Relaxed structures: NbMoAs2

One point defect at a time was put into NbMoAs2: As vacancy (site 2 of 2); As-on-Nb antisite (site 1 of 2); As-on-Nb antisite (site 2 of 2). The perfect cell has 32 atoms. Its lattice was held, and the atoms relaxed.

NbMoAs2 (P-3m1), relaxed in PBEsol (GPAW):
{"group": "P-3m1", "cell": {"a": 6.655, "c": 6.85}, "sites": [["As", "2d", "1/3", "2/3", 0.2456], ["As", "6i", 0.1668, 0.3335, 0.7523], ["Mo", "1b", 0, 0, 0.5], ["Mo", "3e", 0, 0.5, 0], ["Nb", "1a", 0, 0, 0], ["Nb", "3f", 0, 0.5, 0.5]]}

A neutral As vacancy (site 2 of 2) in NbMoAs2 (P-3m1), 32-atom cell, relaxed in PBEsol (GPAW):
{"group": "P3m1", "cell": {"a": 6.655, "c": 13.7}, "sites": [["As", "1b", "1/3", "2/3", 0.3679], ["As", "1b", "1/3", "2/3", 0.8746], ["As", "1c", "2/3", "1/3", 0.6171], ["As", "3d", 0.1664, 0.3328, 0.6197], ["As", "3d", 0.1678, 0.3356, 0.1197], ["As", "3d", 0.3348, 0.1674, 0.3715], ["As", "3d", 0.3383, 0.1692, 0.8743], ["Mo", "1a", 0, 0, 0.2453], ["Mo", "1a", 0, 0, 0.7469], ["Mo", "3d", 0.002, 0.501, 0.495], ["Mo", "3d", 0.0141, 0.5071, 0.994], ["Nb", "1a", 0, 0, 0.4948], ["Nb", "1a", 0, 0, 0.9955], ["Nb", "3d", 0.5008, 0.0015, 0.7452], ["Nb", "3d", 0.5008, 0.0016, 0.2452]]}

A neutral As-on-Nb antisite (site 1 of 2) in NbMoAs2 (P-3m1), 32-atom cell, relaxed in PBEsol (GPAW):
32
Lattice="6.6547 0 0 -3.3273 5.7631 0 0 0 13.6998" pbc="T T T"
As 3.406 1.872 1.352
As 0.002 1.976 1.696
As -1.721 4.833 1.678
As 1.614 4.769 1.696
Mo 6.586 0.037 3.371
Nb 3.256 0.106 3.369
As 2.179 2.581 3.369
Nb 4.861 2.886 3.369
As 0.031 3.821 5.006
As 4.948 0.982 5.109
As 1.614 0.912 5.217
As 3.342 3.905 5.217
Mo -1.581 2.922 6.794
Mo 1.535 2.953 6.796
Mo 0.004 5.667 6.794
Nb 6.555 0.055 6.852
As 3.307 1.93 8.408
As -0.023 1.943 8.545
As -1.702 4.822 8.51
As 1.631 4.807 8.545
Mo 6.623 0.016 10.233
Nb 3.285 0.053 10.219
Nb 1.693 2.862 10.223
Nb 4.922 2.887 10.219
As -0.007 3.843 11.854
As 1.635 0.97 11.989
As 4.946 0.984 11.974
As 3.302 3.857 11.989
Mo -1.544 2.999 13.616
Mo 1.51 2.967 13.643
Mo -0.044 5.597 13.616
Nb 6.597 0.03 13.677

A neutral As-on-Nb antisite (site 2 of 2) in NbMoAs2 (P-3m1), 32-atom cell, relaxed in PBEsol (GPAW):
32
Lattice="6.6547 0 0 -3.3273 5.7631 0 0 0 13.6998" pbc="T T T"
As -0.035 1.919 1.596
As 3.31 1.925 1.599
As 1.643 4.826 1.597
As -1.683 4.808 1.679
Nb 1.596 2.915 3.294
Nb 3.352 0.022 3.366
Mo 6.589 0.033 3.381
Nb 4.979 2.841 3.366
As 1.681 1.041 4.995
As 3.262 3.779 4.995
As -0.022 3.849 5.093
As 5.015 0.941 5.187
Mo 1.609 2.908 6.791
Mo -1.708 2.998 6.788
As -2.814 5.46 6.751
Mo -0.128 5.735 6.788
As -0.041 1.877 8.436
As 3.301 1.931 8.444
As 1.677 4.852 8.437
As -1.6 4.761 8.7
Nb 3.388 0.046 10.247
Mo 6.569 0.045 10.21
Nb 4.976 2.798 10.247
Nb 1.622 2.9 10.175
As 1.645 0.978 11.922
As 3.299 3.841 11.921
As 4.979 0.962 12.018
As -0.012 3.843 11.953
Mo -1.691 2.938 13.639
Mo 1.647 2.886 13.629
Nb -3.294 5.738 13.636
Mo -0.066 5.749 13.639
